Relaxed structures: TiRu2Al

A uniaxial stress strained TiRu2Al along [001]. Positive strain is tensile. The atoms and the rest of the lattice relaxed, so that the only stress is the imposed one.

TiRu2Al (P4/mmm), +1% uniaxial strain along [001], relaxed in PBEsol:
{"group": "P4/mmm", "cell": {"a": 3.011, "c": 6.057}, "sites": [["Al", "1b", 0, 0, 0.5], ["Ru", "2h", 0.5, 0.5, 0.2519], ["Ti", "1a", 0, 0, 0]]}

TiRu2Al (P4/mmm), +2% uniaxial strain along [001], relaxed in PBEsol:
{"group": "P4/mmm", "cell": {"a": 3.003, "c": 6.117}, "sites": [["Al", "1b", 0, 0, 0.5], ["Ru", "2h", 0.5, 0.5, 0.2514], ["Ti", "1a", 0, 0, 0]]}

TiRu2Al (P4/mmm), +3% uniaxial strain along [001], relaxed in PBEsol:
{"group": "P4/mmm", "cell": {"a": 2.996, "c": 6.177}, "sites": [["Al", "1b", 0, 0, 0.5], ["Ru", "2h", 0.5, 0.5, 0.2509], ["Ti", "1a", 0, 0, 0]]}

TiRu2Al (P4/mmm), +3% uniaxial strain along [001], other dimensions held, relaxed in PBEsol:
{"group": "P4/mmm", "cell": {"a": 3.019, "c": 6.177}, "sites": [["Al", "1b", 0, 0, 0.5], ["Ru", "2h", 0.5, 0.5, 0.251], ["Ti", "1a", 0, 0, 0]]}
